Relaxed structures: SnSe

In SnSe, one Sn atom in 16 was replaced by Al, Ag or Bi. All runs used one cell of 32 atoms, in which the atoms and the lattice relaxed.

SnSe (Pnma), relaxed in r2SCAN+rVV10:
{"group": "Pnma", "cell": {"a": 11.511, "b": 4.116, "c": 4.587}, "sites": [["Se", "4c", 0.1465, 0.75, 0.514], ["Sn", "4c", 0.1173, 0.25, 0.1165]]}

Al substituting for Sn in SnSe (Pnma), 1 in 16, relaxed in r2SCAN+rVV10:
32
Lattice="0.017 -9.0192 -0.0177 8.21 -4.5261 -0.0076 -0.0067 4.5332 11.7052" pbc="T T T"
Sn 4.106 -8.362 0.012
Sn 4.271 -3.74 0.011
Sn 8.173 -8.594 0.079
Sn 2.07 -7.447 2.822
Sn 6.183 -7.375 2.765
Sn 2.063 -2.873 2.77
Sn 6.161 -2.923 2.809
Se 4.151 -10.045 3.097
Se 0.018 -5.557 3.074
Se 4.108 -5.558 3.061
Se 0.028 -0.997 3.125
Se 6.168 -7.804 5.483
Se 2.072 -3.299 5.496
Se 6.163 -3.306 5.529
Se 2.083 -7.79 5.569
Sn 4.103 -5.158 5.786
Sn 0.011 -5.148 5.793
Sn 0.01 -0.633 5.834
Sn 4.125 -0.639 5.839
Se 8.174 -7.935 8.601
Sn 2.073 -6.186 8.556
Sn 6.076 -6.048 8.568
Sn 2.058 -1.553 8.686
Sn 6.22 -1.538 8.679
Se 8.187 -3.49 9.048
Se 4.16 -3.348 9.016
Se 4.064 1.006 8.978
Al 0.258 -3.868 10.935
Se 1.983 -5.54 11.316
Se 5.993 -5.847 11.356
Se 6.49 -0.767 11.438
Se 1.525 -1.801 11.468

Al substituting for Sn in SnSe (Pnma), 1 in 16, relaxed in rVV10:
32
Lattice="0.0263 -9.0388 -0.0192 8.4775 -4.5438 -0.0167 -0.0232 4.5444 11.9789" pbc="T T T"
Sn 8.414 -8.64 0.032
Sn 4.235 -8.434 0
Sn 4.39 -3.874 -0.01
Sn 6.384 -7.332 2.827
Sn 2.128 -2.818 2.846
Sn 2.14 -7.401 2.906
Sn 6.369 -2.885 2.893
Se 4.294 -9.972 3.11
Se 0.032 -5.463 3.097
Se 4.253 -5.463 3.096
Se 0.034 -0.887 3.156
Se 6.387 -7.724 5.618
Se 2.162 -7.717 5.735
Se 2.153 -3.2 5.652
Se 6.377 -3.212 5.707
Sn 0.026 -5.106 5.877
Sn 4.251 -5.11 5.903
Sn 0.016 -0.589 5.941
Sn 4.27 -0.588 5.926
Se 8.42 -8.06 8.815
Sn 2.142 -6.254 8.767
Sn 6.263 -6.119 8.81
Sn 2.108 -1.631 8.892
Sn 6.394 -1.63 8.887
Se 8.434 -3.607 9.204
Se 4.263 -3.477 9.192
Se 4.165 0.9 9.17
Al 0.265 -3.966 11.201
Se 2.025 -5.654 11.613
Se 6.165 -5.934 11.66
Se 6.711 -0.859 11.741
Se 1.548 -1.868 11.751

Ag substituting for Sn in SnSe (Pnma), 1 in 16, relaxed in r2SCAN+rVV10:
32
Lattice="0 -9.1949 -0.0168 8.1669 -4.5974 -0.0084 0 4.623 11.4914" pbc="T T T"
Sn 4.096 -8.585 -0.011
Sn 4.071 -3.987 -0.002
Sn 2.033 -7.478 2.654
Sn 6.126 -7.473 2.677
Sn 2.041 -2.876 2.685
Sn 6.134 -2.881 2.662
Se 4.092 -10.252 3.014
Se 4.075 -5.654 3.022
Se 0 -5.636 3.04
Se 0 -1.019 2.967
Se 2.046 -7.944 5.388
Se 6.133 -7.926 5.408
Se 2.034 -3.329 5.417
Se 6.121 -3.347 5.396
Sn 4.08 -5.169 5.742
Sn 0 -0.581 5.694
Sn 0 -5.162 5.772
Sn 4.087 -0.572 5.75
Sn 2.08 -6.254 8.499
Sn 6.158 -6.252 8.458
Sn 2.009 -1.655 8.466
Sn 6.087 -1.657 8.508
Se 4.045 -3.506 8.743
Se 0 -3.412 8.849
Se 0 1.117 8.757
Se 4.122 1.092 8.751
Se 2.182 -5.884 11.193
Se 6.162 -5.755 11.163
Se 5.985 -1.287 11.202
Se 2.005 -1.157 11.171
Ag 0 -4.48 11.267
Sn 0 0.686 11.463

Ag substituting for Sn in SnSe (Pnma), 1 in 16, relaxed in rVV10:
32
Lattice="0 -9.0924 -0.0619 8.482 -4.5462 -0.031 0 4.6272 11.856" pbc="T T T"
Sn 2.118 -7.316 2.744
Sn 6.359 -7.296 2.761
Sn 6.364 -2.77 2.775
Sn 2.123 -2.75 2.792
Se 4.244 -9.968 3.007
Se 4.238 -5.422 3.038
Se 0 -0.825 2.953
Se 0 -5.418 3.052
Se 2.126 -7.694 5.561
Se 6.381 -7.683 5.569
Se 2.101 -3.137 5.6
Se 6.356 -3.148 5.592
Sn 4.233 -5.027 5.846
Sn 0 -0.479 5.807
Sn 0 -5.044 5.853
Sn 4.249 -0.481 5.877
Sn 2.138 -6.176 8.733
Sn 6.406 -6.226 8.719
Sn 2.076 -1.68 8.75
Sn 6.344 -1.63 8.764
Se 4.231 -3.541 8.934
Se 0 1.029 8.968
Se 4.251 1.005 8.965
Se 0 -3.495 9.182
Se 6.394 -5.799 11.505
Se 2.088 -1.252 11.536
Se 6.243 -1.341 11.551
Se 2.239 3.205 11.582
Ag 0 -4.449 11.706
Sn 4.263 -3.942 11.742
Sn 0 0.635 11.748
Sn 4.219 0.604 11.773

Bi substituting for Sn in SnSe (Pnma), 1 in 16, relaxed in r2SCAN+rVV10:
32
Lattice="0 -9.0702 0.0061 8.2008 -4.5351 0.0031 0 4.5269 11.6184" pbc="T T T"
Sn 4.118 -8.423 0.028
Sn 0 -3.9 0.015
Sn 4.082 -3.888 0.025
Sn 6.161 -7.46 2.745
Sn 2.04 -2.925 2.742
Sn 2.07 -7.455 2.782
Sn 6.13 -2.92 2.779
Se 0 -5.617 3.072
Se 4.104 -5.606 3.07
Se 0 -1.066 3.055
Se 4.097 -1.071 3.067
Se 2.052 -7.876 5.497
Se 6.154 -7.871 5.476
Se 2.047 -3.336 5.473
Se 6.148 -3.341 5.493
Sn 0 -5.179 5.805
Sn 4.092 -5.183 5.807
Sn 0 -0.661 5.804
Sn 4.108 -0.648 5.804
Sn 2.039 -6.176 8.519
Sn 6.126 -6.14 8.528
Sn 2.075 -1.605 8.525
Sn 6.162 -1.641 8.516
Se 0 -3.452 8.831
Se 4.119 -3.47 8.911
Se 0 1.05 8.891
Se 4.082 1.066 8.908
Se 6.17 -5.779 11.28
Se 2.044 -5.727 11.294
Se 2.03 -1.244 11.277
Se 6.156 -1.192 11.291
Bi 0 -3.846 11.611

Bi substituting for Sn in SnSe (Pnma), 1 in 16, relaxed in rVV10:
32
Lattice="0 -9.0587 -0.0014 8.4877 -4.5293 -0.0007 0 4.5309 11.9377" pbc="T T T"
Sn 6.376 -7.402 2.843
Sn 2.112 -2.873 2.844
Sn 2.134 -7.402 2.878
Sn 6.354 -2.873 2.879
Se 4.237 -10.035 3.129
Se 0 -5.516 3.125
Se 4.25 -5.506 3.13
Se 0 -0.965 3.109
Se 6.37 -7.77 5.642
Se 2.118 -3.241 5.642
Se 2.12 -7.771 5.674
Se 6.367 -3.242 5.674
Sn 0 -5.135 5.925
Sn 4.239 -5.13 5.93
Sn 0 -0.612 5.94
Sn 4.248 -0.601 5.931
Sn 2.109 -6.198 8.763
Sn 6.343 -6.164 8.777
Sn 6.378 -1.668 8.764
Sn 2.144 -1.635 8.778
Se 0 -3.531 9.055
Se 4.263 -3.543 9.129
Se 0 0.974 9.118
Se 4.224 0.986 9.13
Se 6.389 -5.858 11.601
Se 2.099 -1.329 11.602
Se 6.368 -1.263 11.616
Se 2.12 3.266 11.617
Bi 0 -3.9 11.893
Sn 4.26 -3.923 11.928
Sn 0 0.582 11.931
Sn 4.228 0.606 11.929
